Relaxed structures from a DFT study of Ir on Zr's site in ZrO2 (Pca21)

They can include metastable forms and reference structures, such as a clean host or a free molecule. Learned potentials proposed many of the starting structures, and made any amorphous part.

A periodic cell (IrO64Zr31, charge +3, net moment 2 μB), relaxed in DD-RSH-CAM:
96
Lattice="10.5722 0 0 5.2861 -10.1442 0 5.2861 0 -10.1948" pbc="T T T"
Zr 16.048 -8.959 -10.157
Zr 13.388 -6.256 -10.151
Zr 10.752 -3.914 -10.167
Zr 15.987 -3.855 -10.173
Zr 8.174 -1.26 -10.157
Zr 13.384 -1.206 -10.164
Ir 10.827 -9.052 -10.131
Zr 18.539 -6.209 -10.086
O 20.066 -9.922 -8.963
O 6.715 -0.132 -8.994
O 14.726 -10.003 -8.895
O 12 -5.269 -8.884
O 17.277 -5.185 -8.886
O 9.361 -4.896 -8.908
O 14.641 -4.923 -8.914
O 12.098 -0.116 -8.88
O 11.239 -8.035 -8.587
O 16.597 -7.864 -8.447
O 13.915 -7.314 -8.41
O 8.643 -7.244 -8.371
O 6.02 -2.825 -8.413
O 11.309 -2.844 -8.427
O 8.666 -2.195 -8.385
O 13.952 -2.188 -8.418
Zr 13.108 -8.981 -7.613
Zr 18.328 -8.891 -7.579
Zr 10.364 -6.217 -7.603
Zr 15.669 -6.25 -7.598
Zr 13.034 -3.869 -7.62
Zr 7.751 -3.846 -7.601
Zr 5.124 -1.208 -7.608
Zr 10.455 -1.198 -7.582
O 9.097 -9.993 -6.389
O 6.451 -5.206 -6.353
O 9.113 -4.925 -6.374
O 14.365 -4.921 -6.361
O 6.479 -0.145 -6.399
O 14.391 -9.982 -6.342
O 11.733 -5.205 -6.348
O 11.738 -0.124 -6.306
O 12.437 -7.879 -5.963
O 9.811 -7.312 -5.894
O 15.098 -7.302 -5.853
O 7.188 -2.832 -5.856
O 12.464 -2.814 -5.888
O 4.541 -2.212 -5.867
O 7.16 -7.892 -5.846
O 9.83 -2.223 -5.845
Zr 10.731 -8.954 -5.104
Zr 8.091 -6.256 -5.08
Zr 13.348 -6.26 -5.091
Zr 10.741 -3.866 -5.062
Zr 5.439 -3.846 -5.086
Zr 8.089 -1.189 -5.072
Zr 13.368 -1.187 -5.068
Zr 16.004 -8.93 -5.032
O 9.394 -9.976 -3.822
O 14.661 -9.994 -3.775
O 6.732 -5.229 -3.805
O 12.048 -5.225 -3.79
O 9.386 -4.915 -3.81
O 14.677 -4.895 -3.83
O 6.737 -0.144 -3.832
O 12.045 -0.166 -3.726
O 6.054 -7.902 -3.29
O 11.35 -7.894 -3.349
O 8.675 -7.297 -3.314
O 14.006 -7.306 -3.309
O 6.044 -2.846 -3.308
O 11.335 -2.849 -3.309
O 3.399 -2.24 -3.323
O 8.681 -2.222 -3.293
Zr 5.169 -6.197 -2.655
Zr 13.042 -8.924 -2.563
Zr 10.399 -1.227 -2.551
Zr 7.814 -8.938 -2.54
Zr 10.413 -6.255 -2.531
Zr 7.777 -3.875 -2.521
Zr 13.069 -3.886 -2.519
Zr 5.129 -1.196 -2.548
O 9.113 -10.041 -1.267
O 3.825 -5.101 -1.263
O 9.102 -4.929 -1.254
O 6.528 -0.157 -1.26
O 14.551 -9.909 -1.185
O 6.458 -5.307 -1.244
O 11.722 -5.21 -1.231
O 1.134 -0.077 -1.189
O 12.549 -7.887 -0.783
O 9.793 -7.351 -0.79
O 1.904 -2.828 -0.777
O 4.552 -2.296 -0.792
O 9.823 -2.21 -0.782
O 7.114 -8.023 -0.678
O 7.208 -2.875 -0.744
O 4.611 -7.614 -0.61

A periodic cell (IrO64Zr31, charge +2, net moment 3 μB), relaxed in DD-RSH-CAM:
96
Lattice="10.5722 0 0 5.2861 -10.1442 0 5.2861 0 -10.1948" pbc="T T T"
Zr 10.752 -3.931 -10.173
Zr 16.007 -3.859 -10.19
Zr 16.025 -8.929 -10.146
Zr 18.565 -6.263 -10.091
Zr 13.418 -6.21 -10.141
Zr 8.174 -1.292 -10.128
Ir 11.022 -8.908 -9.99
O 20.211 -9.948 -9.124
O 6.873 -0.035 -8.955
O 14.782 -10.017 -8.893
O 12.032 -5.228 -8.87
O 17.308 -5.197 -8.882
O 9.38 -4.885 -8.885
O 14.673 -4.894 -8.897
O 12.148 -0.086 -8.889
O 6.078 -2.783 -8.452
O 11.357 -2.812 -8.472
O 11.285 -7.909 -8.403
O 16.617 -7.848 -8.42
O 8.675 -7.255 -8.377
O 13.962 -7.283 -8.392
O 8.71 -2.218 -8.382
O 13.987 -2.175 -8.403
Zr 18.329 -8.868 -7.583
Zr 10.378 -6.17 -7.564
Zr 15.69 -6.233 -7.586
Zr 7.767 -3.858 -7.598
Zr 13.058 -3.838 -7.604
Zr 5.144 -1.2 -7.637
Zr 10.488 -1.202 -7.597
Zr 13.176 -8.926 -7.546
O 9.125 -9.972 -6.444
O 14.433 -9.99 -6.356
O 6.497 -0.135 -6.404
O 6.452 -5.199 -6.34
O 11.736 -5.181 -6.323
O 9.095 -4.916 -6.344
O 14.376 -4.907 -6.339
O 11.765 -0.123 -6.325
O 12.472 -7.894 -5.874
O 9.819 -7.296 -5.862
O 15.103 -7.309 -5.858
O 7.174 -2.829 -5.873
O 12.459 -2.794 -5.889
O 4.547 -2.201 -5.887
O 9.838 -2.229 -5.878
O 7.172 -7.893 -5.844
Zr 10.731 -8.953 -5.104
Zr 13.364 -6.252 -5.051
Zr 5.429 -3.841 -5.074
Zr 8.089 -1.193 -5.09
Zr 13.371 -1.166 -5.092
Zr 16.008 -8.95 -5.044
Zr 8.09 -6.266 -5.049
Zr 10.729 -3.839 -5.019
O 14.656 -9.994 -3.851
O 9.365 -9.975 -3.841
O 6.723 -5.237 -3.794
O 12.05 -5.224 -3.779
O 9.389 -4.947 -3.802
O 14.681 -4.912 -3.804
O 6.713 -0.178 -3.833
O 12.027 -0.173 -3.76
O 3.379 -2.256 -3.362
O 8.68 -2.29 -3.39
O 6.034 -7.91 -3.291
O 11.291 -7.911 -3.349
O 8.638 -7.306 -3.279
O 13.985 -7.312 -3.287
O 6.022 -2.853 -3.312
O 11.313 -2.86 -3.282
Zr 13.011 -8.971 -2.553
Zr 5.147 -6.238 -2.607
Zr 5.086 -1.203 -2.551
Zr 7.755 -8.965 -2.536
Zr 10.414 -6.278 -2.524
Zr 7.773 -3.886 -2.543
Zr 13.056 -3.883 -2.514
Zr 10.321 -1.19 -2.519
O 8.828 -0.101 -1.453
O 8.982 -10.085 -1.275
O 9.109 -4.915 -1.254
O 6.204 -10.109 -1.229
O 6.467 -5.327 -1.228
O 11.733 -5.218 -1.234
O 3.829 -5.121 -1.238
O 6.313 -0.135 -1.245
O 12.521 -7.905 -0.771
O 9.821 -7.313 -0.768
O 7.174 -2.887 -0.794
O 1.899 -2.823 -0.784
O 4.524 -2.333 -0.804
O 9.812 -2.265 -0.78
O 7.26 -7.996 -0.603
O 4.692 -7.687 -0.627
Zr 8.04 -1.232 -0.011

A periodic cell (IrO64Zr31, charge +1, net moment 2 μB), relaxed in DD-RSH-CAM:
96
Lattice="10.5722 0 0 5.2861 -10.1442 0 5.2861 0 -10.1948" pbc="T T T"
Zr 16.015 -8.934 -10.156
Zr 10.749 -3.915 -10.17
Zr 16.011 -3.862 -10.184
Zr 8.134 -1.255 -10.153
Zr 18.592 -6.271 -10.1
Zr 13.41 -6.215 -10.143
Ir 11.012 -8.872 -10.007
O 20.104 -9.941 -9.059
O 6.818 -0.041 -8.96
O 14.738 -10.001 -8.909
O 12.043 -5.221 -8.878
O 17.321 -5.2 -8.889
O 9.391 -4.893 -8.89
O 14.684 -4.899 -8.895
O 12.099 -0.11 -8.902
O 11.338 -2.821 -8.451
O 16.615 -7.871 -8.42
O 13.964 -7.278 -8.382
O 8.652 -7.241 -8.362
O 6.064 -2.782 -8.447
O 8.686 -2.209 -8.402
O 13.972 -2.187 -8.395
O 11.269 -7.921 -8.292
Zr 5.125 -1.163 -7.667
Zr 13.126 -8.914 -7.566
Zr 18.362 -8.908 -7.626
Zr 10.39 -6.209 -7.571
Zr 15.702 -6.247 -7.595
Zr 7.773 -3.856 -7.604
Zr 13.057 -3.847 -7.604
Zr 10.46 -1.19 -7.621
O 9.124 -9.976 -6.411
O 14.426 -9.983 -6.37
O 6.493 -0.148 -6.397
O 11.77 -0.141 -6.351
O 6.453 -5.202 -6.346
O 11.74 -5.196 -6.326
O 9.091 -4.916 -6.342
O 14.381 -4.909 -6.342
O 7.194 -7.91 -5.861
O 7.184 -2.838 -5.866
O 12.467 -2.817 -5.872
O 4.548 -2.205 -5.888
O 9.839 -2.229 -5.891
O 12.493 -7.912 -5.836
O 9.832 -7.286 -5.824
O 15.121 -7.3 -5.85
Zr 10.734 -8.958 -5.097
Zr 16.024 -8.957 -5.072
Zr 8.088 -6.275 -5.055
Zr 13.375 -6.253 -5.05
Zr 5.433 -3.841 -5.081
Zr 8.096 -1.189 -5.096
Zr 13.378 -1.179 -5.093
Zr 10.723 -3.847 -5.032
O 14.671 -9.992 -3.86
O 9.375 -9.985 -3.833
O 6.729 -5.237 -3.793
O 12.049 -5.228 -3.784
O 9.392 -4.945 -3.801
O 14.686 -4.916 -3.805
O 6.727 -0.176 -3.831
O 12.032 -0.171 -3.788
O 8.677 -2.285 -3.39
O 6.032 -7.912 -3.307
O 11.287 -7.919 -3.328
O 8.634 -7.303 -3.268
O 13.98 -7.303 -3.275
O 6.018 -2.853 -3.311
O 11.311 -2.861 -3.288
O 3.377 -2.254 -3.35
Zr 5.152 -6.248 -2.592
Zr 7.744 -8.973 -2.534
Zr 13.021 -8.969 -2.549
Zr 10.409 -6.278 -2.524
Zr 7.774 -3.877 -2.541
Zr 13.054 -3.888 -2.517
Zr 5.096 -1.202 -2.545
Zr 10.345 -1.179 -2.514
O 8.855 -0.089 -1.452
O 9.01 -10.066 -1.278
O 9.105 -4.915 -1.254
O 6.333 -0.13 -1.254
O 0.986 -0.011 -1.254
O 6.465 -5.309 -1.231
O 11.735 -5.221 -1.239
O 3.827 -5.096 -1.244
O 12.521 -7.912 -0.761
O 9.831 -7.302 -0.758
O 7.178 -2.873 -0.789
O 1.904 -2.831 -0.784
O 4.522 -2.31 -0.794
O 9.82 -2.267 -0.775
O 7.271 -7.985 -0.622
O 4.691 -7.626 -0.627
Zr 8.063 -1.208 -0.002

A periodic cell (IrO64Zr31, net moment 1 μB), relaxed in DD-RSH-CAM:
96
Lattice="10.5722 0 0 5.2861 -10.1442 0 5.2861 0 -10.1948" pbc="T T T"
Zr 16.002 -8.936 -10.166
Zr 13.386 -6.23 -10.16
Zr 10.741 -3.887 -10.173
Zr 16.026 -3.883 -10.184
Zr 8.098 -1.222 -10.163
Zr 13.362 -1.198 -10.188
Zr 18.68 -6.322 -10.138
Ir 10.974 -8.874 -10.009
O 20.047 -9.935 -9.02
O 14.7 -9.995 -8.911
O 12.046 -5.216 -8.886
O 17.337 -5.224 -8.906
O 9.403 -4.892 -8.885
O 14.688 -4.904 -8.896
O 6.764 -0.087 -8.93
O 12.066 -0.133 -8.907
O 16.603 -7.9 -8.41
O 8.654 -7.251 -8.353
O 13.957 -7.291 -8.406
O 6.046 -2.814 -8.433
O 11.328 -2.828 -8.428
O 8.667 -2.211 -8.407
O 13.964 -2.191 -8.385
O 11.287 -7.906 -8.334
Zr 5.125 -1.16 -7.67
Zr 13.102 -8.928 -7.588
Zr 18.365 -8.931 -7.643
Zr 15.709 -6.256 -7.615
Zr 10.397 -6.213 -7.584
Zr 7.765 -3.874 -7.62
Zr 13.062 -3.856 -7.605
Zr 10.437 -1.19 -7.629
O 9.122 -9.985 -6.4
O 14.41 -9.992 -6.375
O 6.454 -5.218 -6.351
O 6.484 -0.15 -6.38
O 11.767 -0.154 -6.356
O 11.744 -5.199 -6.338
O 9.093 -4.921 -6.347
O 14.388 -4.917 -6.341
O 7.205 -7.921 -5.863
O 15.123 -7.312 -5.87
O 7.191 -2.85 -5.863
O 12.479 -2.831 -5.857
O 4.558 -2.217 -5.871
O 9.843 -2.231 -5.888
O 12.494 -7.912 -5.848
O 9.844 -7.288 -5.829
Zr 10.736 -8.956 -5.089
Zr 16.029 -8.959 -5.085
Zr 8.086 -6.276 -5.059
Zr 5.439 -3.868 -5.065
Zr 8.094 -1.201 -5.089
Zr 13.389 -1.187 -5.088
Zr 13.393 -6.263 -5.049
Zr 10.729 -3.854 -5.042
O 14.684 -9.997 -3.857
O 9.388 -9.992 -3.829
O 6.755 -5.229 -3.797
O 12.053 -5.228 -3.801
O 9.404 -4.942 -3.804
O 14.698 -4.94 -3.786
O 6.741 -0.171 -3.823
O 12.038 -0.173 -3.788
O 8.679 -2.274 -3.373
O 6.028 -7.914 -3.336
O 11.29 -7.919 -3.327
O 8.643 -7.303 -3.281
O 13.96 -7.312 -3.287
O 11.308 -2.858 -3.293
O 6.021 -2.845 -3.309
O 3.379 -2.25 -3.333
Zr 7.733 -8.954 -2.526
Zr 13.03 -8.972 -2.537
Zr 5.141 -6.31 -2.493
Zr 10.414 -6.275 -2.526
Zr 7.768 -3.88 -2.534
Zr 13.059 -3.895 -2.521
Zr 5.103 -1.198 -2.54
Zr 10.365 -1.181 -2.51
O 8.893 -0.065 -1.435
O 9.023 -10.032 -1.271
O 11.747 -5.226 -1.26
O 9.106 -4.919 -1.256
O 6.348 -0.132 -1.257
O 6.47 -5.236 -1.244
O 3.824 -5.006 -1.237
O 1.037 -0.036 -1.236
O 12.484 -7.926 -0.761
O 9.826 -7.3 -0.763
O 1.905 -2.828 -0.782
O 7.181 -2.847 -0.78
O 4.527 -2.266 -0.777
O 9.833 -2.266 -0.765
O 7.203 -7.905 -0.718
O 4.629 -7.438 -0.691

A periodic cell (IrO64Zr31, charge -1), relaxed in DD-RSH-CAM:
96
Lattice="10.5722 0 0 5.2861 -10.1442 0 5.2861 0 -10.1948" pbc="T T T"
Zr 16.005 -8.936 -10.175
Zr 18.722 -6.331 -10.158
Zr 13.381 -6.232 -10.174
Zr 10.734 -3.879 -10.183
Zr 16.033 -3.894 -10.189
Zr 8.082 -1.198 -10.193
Zr 13.378 -1.197 -10.19
Ir 11.035 -8.883 -9.947
O 20.044 -9.958 -8.997
O 14.687 -9.991 -8.932
O 12.037 -5.225 -8.891
O 17.332 -5.233 -8.913
O 9.398 -4.888 -8.894
O 14.683 -4.905 -8.9
O 6.771 -0.146 -8.896
O 12.06 -0.14 -8.923
O 16.588 -7.917 -8.399
O 13.94 -7.283 -8.403
O 6.03 -2.837 -8.423
O 11.32 -2.834 -8.424
O 8.66 -2.215 -8.418
O 13.958 -2.201 -8.378
O 8.638 -7.245 -8.344
O 11.247 -7.918 -8.175
Zr 18.372 -8.943 -7.659
Zr 5.126 -1.164 -7.671
Zr 13.064 -8.917 -7.6
Zr 15.71 -6.258 -7.627
Zr 10.39 -6.214 -7.581
Zr 7.759 -3.877 -7.635
Zr 13.056 -3.865 -7.612
Zr 10.416 -1.186 -7.649
O 9.121 -9.983 -6.397
O 14.404 -9.989 -6.39
O 6.451 -5.224 -6.356
O 6.478 -0.157 -6.365
O 11.765 -0.159 -6.382
O 11.745 -5.199 -6.338
O 9.084 -4.913 -6.342
O 14.389 -4.915 -6.348
O 7.216 -7.93 -5.865
O 15.132 -7.301 -5.869
O 7.19 -2.848 -5.869
O 12.481 -2.838 -5.855
O 4.558 -2.219 -5.86
O 9.844 -2.225 -5.896
O 12.516 -7.932 -5.793
O 9.845 -7.267 -5.784
Zr 16.031 -8.962 -5.106
Zr 10.737 -8.949 -5.091
Zr 8.079 -6.278 -5.055
Zr 5.441 -3.876 -5.064
Zr 8.092 -1.196 -5.098
Zr 13.388 -1.187 -5.097
Zr 13.401 -6.261 -5.047
Zr 10.724 -3.852 -5.046
O 14.684 -9.991 -3.868
O 9.384 -9.989 -3.835
O 6.768 -5.21 -3.807
O 12.049 -5.228 -3.808
O 9.407 -4.937 -3.805
O 14.694 -4.938 -3.788
O 6.738 -0.175 -3.821
O 12.031 -0.166 -3.83
O 8.672 -2.274 -3.387
O 6.021 -7.915 -3.345
O 11.279 -7.93 -3.304
O 8.633 -7.293 -3.261
O 13.946 -7.307 -3.279
O 11.304 -2.855 -3.298
O 6.014 -2.844 -3.307
O 3.37 -2.236 -3.326
Zr 7.715 -8.965 -2.526
Zr 13.031 -8.978 -2.537
Zr 5.126 -6.335 -2.456
Zr 10.412 -6.273 -2.528
Zr 7.772 -3.873 -2.539
Zr 13.058 -3.892 -2.526
Zr 5.107 -1.188 -2.545
Zr 10.38 -1.166 -2.508
O 8.889 -0.078 -1.451
O 9.046 -10.012 -1.284
O 6.478 -5.224 -1.252
O 11.757 -5.23 -1.274
O 9.111 -4.915 -1.262
O 1.09 -0.099 -1.285
O 6.354 -0.131 -1.264
O 3.828 -4.953 -1.244
O 12.497 -7.942 -0.75
O 1.912 -2.843 -0.774
O 7.184 -2.844 -0.777
O 9.84 -2.271 -0.763
O 4.534 -2.244 -0.775
O 7.244 -7.913 -0.718
O 4.623 -7.343 -0.7
O 9.853 -7.278 -0.744

A periodic cell (IrO64Zr31, charge -2, net moment 1 μB), relaxed in DD-RSH-CAM:
96
Lattice="10.5722 0 0 5.2861 -10.1442 0 5.2861 0 -10.1948" pbc="T T T"
Zr 13.342 -6.269 -10.19
Zr 18.693 -6.291 -10.174
Zr 10.711 -3.878 -10.187
Zr 16.028 -3.898 -10.182
Ir 10.924 -8.724 -9.895
O 14.662 -9.995 -8.957
O 19.934 -9.905 -8.975
O 12.012 -0.159 -8.956
O 12.004 -5.261 -8.883
O 17.296 -5.235 -8.903
O 9.364 -4.874 -8.914
O 14.653 -4.904 -8.901
O 6.717 -0.131 -8.937
O 16.563 -7.929 -8.4
O 13.888 -7.29 -8.394
O 11.305 -2.857 -8.422
O 6.008 -2.835 -8.407
O 8.642 -2.207 -8.401
O 13.943 -2.191 -8.4
O 8.619 -7.225 -8.321
Zr 18.351 -8.958 -7.693
O 11.225 -8.011 -7.705
Zr 10.398 -1.19 -7.677
Zr 5.119 -1.127 -7.71
Zr 13.037 -8.955 -7.61
Zr 15.69 -6.256 -7.635
Zr 10.365 -6.234 -7.554
Zr 7.754 -3.869 -7.647
Zr 13.052 -3.874 -7.631
O 9.144 -9.961 -6.41
O 14.43 -9.994 -6.41
O 6.443 -5.229 -6.361
O 9.096 -4.91 -6.357
O 14.39 -4.907 -6.356
O 6.514 -0.229 -6.369
O 11.78 -0.162 -6.435
O 11.76 -5.222 -6.329
O 7.227 -7.934 -5.865
O 15.153 -7.28 -5.865
O 12.493 -2.846 -5.863
O 4.569 -2.21 -5.878
O 9.862 -2.224 -5.888
O 7.216 -2.88 -5.845
O 9.85 -7.2 -5.67
O 12.623 -8.019 -5.623
Zr 10.781 -8.922 -5.151
Zr 16.039 -8.972 -5.137
Zr 5.446 -3.864 -5.08
Zr 10.736 -3.863 -5.053
Zr 8.103 -1.198 -5.111
Zr 13.407 -1.181 -5.126
Zr 8.069 -6.274 -5.047
Zr 13.411 -6.258 -5.031
O 9.394 -9.981 -3.868
O 14.69 -9.988 -3.882
O 12.032 -0.133 -3.918
O 6.763 -5.209 -3.799
O 12.051 -5.224 -3.798
O 9.405 -4.918 -3.803
O 14.703 -4.936 -3.803
O 6.741 -0.182 -3.829
O 8.673 -2.264 -3.374
O 6.009 -7.931 -3.348
O 11.263 -7.949 -3.268
O 11.303 -2.854 -3.295
O 6.013 -2.84 -3.312
O 3.37 -2.225 -3.34
O 8.613 -7.276 -3.236
O 13.95 -7.278 -3.238
Zr 7.726 -9 -2.551
Zr 13.043 -8.975 -2.56
Zr 5.124 -1.165 -2.576
Zr 5.131 -6.326 -2.467
Zr 10.39 -6.288 -2.531
Zr 7.776 -3.868 -2.539
Zr 13.057 -3.875 -2.516
Zr 10.408 -1.158 -2.512
O 1.384 -0.39 -1.43
O 8.962 -0.032 -1.44
O 9.15 -9.942 -1.296
O 11.745 -5.256 -1.269
O 3.825 -4.92 -1.266
O 9.094 -4.916 -1.259
O 6.418 -0.152 -1.29
O 6.464 -5.209 -1.25
O 7.192 -7.908 -0.798
O 7.189 -2.84 -0.77
O 9.857 -2.252 -0.757
O 4.539 -2.222 -0.789
O 12.5 -7.952 -0.736
O 9.839 -7.268 -0.72
O 4.568 -7.245 -0.687
O 1.945 -2.931 -0.709
Zr 10.721 -8.954 -0.017
Zr 2.789 -1.167 -0.05
Zr 8.091 -1.173 -0.021

A periodic cell (IrO64Zr31, charge -3), relaxed in DD-RSH-CAM:
96
Lattice="10.5722 0 0 5.2861 -10.1442 0 5.2861 0 -10.1948" pbc="T T T"
Zr 13.364 -6.25 -10.179
Zr 18.675 -6.259 -10.166
Zr 10.709 -3.889 -10.184
Zr 16.023 -3.862 -10.152
Zr 8.079 -1.17 -10.143
Zr 13.394 -1.192 -10.14
O 19.819 -10.084 -8.855
O 14.676 -10.015 -8.942
O 12.014 -5.256 -8.903
O 17.297 -5.248 -8.883
O 9.365 -4.904 -8.903
O 14.664 -4.947 -8.911
O 11.965 -0.202 -8.946
O 6.812 -0.29 -8.77
O 16.575 -7.947 -8.447
O 8.638 -7.278 -8.391
O 13.922 -7.322 -8.447
O 5.994 -2.874 -8.383
O 11.296 -2.877 -8.394
O 8.683 -2.275 -8.373
O 13.956 -2.313 -8.425
O 11.3 -7.934 -7.921
Zr 18.377 -9.003 -7.724
Zr 15.69 -6.293 -7.651
Zr 10.389 -1.21 -7.654
Zr 5.137 -1.119 -7.684
Zr 12.979 -8.96 -7.631
Zr 10.347 -6.291 -7.562
Zr 7.753 -3.905 -7.603
Zr 13.034 -3.904 -7.622
O 14.404 -10.014 -6.404
O 14.37 -4.924 -6.367
O 11.781 -0.186 -6.409
O 9.131 -9.964 -6.35
O 6.402 -5.232 -6.341
O 11.728 -5.237 -6.32
O 9.041 -4.941 -6.315
O 6.464 -0.177 -6.299
O 17.794 -7.932 -6.007
O 15.102 -7.316 -5.932
O 4.548 -2.213 -5.853
O 12.49 -2.853 -5.846
O 7.197 -2.838 -5.85
O 9.847 -2.231 -5.846
O 9.816 -7.251 -5.715
O 12.565 -7.986 -5.647
Zr 16.061 -8.942 -5.169
Zr 10.748 -8.929 -5.085
Zr 13.396 -6.257 -5.057
Zr 5.45 -3.858 -5.062
Zr 8.088 -1.167 -5.097
Zr 13.401 -1.187 -5.097
Zr 7.994 -6.359 -4.991
Zr 10.72 -3.876 -5.045
O 14.681 -9.941 -3.875
O 12.009 -0.096 -3.867
O 9.401 -9.998 -3.828
O 12.062 -5.217 -3.782
O 6.819 -5.089 -3.816
O 9.426 -4.903 -3.772
O 14.716 -4.931 -3.814
O 6.757 -0.153 -3.794
O 6.219 -7.637 -3.707
O 13.98 -7.278 -3.293
O 6.012 -2.797 -3.293
O 11.314 -2.821 -3.296
O 3.365 -2.215 -3.306
O 8.672 -2.196 -3.327
O 11.298 -7.925 -3.248
O 8.694 -7.292 -3.25
Zr 13.058 -8.935 -2.554
Zr 7.716 -8.954 -2.525
Zr 5.146 -6.337 -2.502
Zr 10.413 -6.256 -2.515
Zr 13.056 -3.856 -2.499
Zr 7.789 -3.829 -2.514
Zr 5.124 -1.156 -2.526
Zr 10.409 -1.118 -2.529
O 14.313 -10.043 -1.315
O 9.135 -9.933 -1.271
O 6.468 -5.205 -1.271
O 3.829 -4.862 -1.259
O 1.355 -0.394 -1.287
O 6.461 -0.148 -1.276
O 11.749 -5.232 -1.243
O 9.104 -4.901 -1.248
Ir 5.453 -8.891 -1.014
O 7.181 -7.859 -0.84
O 12.497 -7.926 -0.753
O 4.512 -7.161 -0.756
O 9.843 -2.233 -0.774
O 9.839 -7.268 -0.736
O 1.941 -2.915 -0.687
O 7.183 -2.85 -0.738
O 4.556 -2.204 -0.749
Zr 10.715 -8.96 -0.015
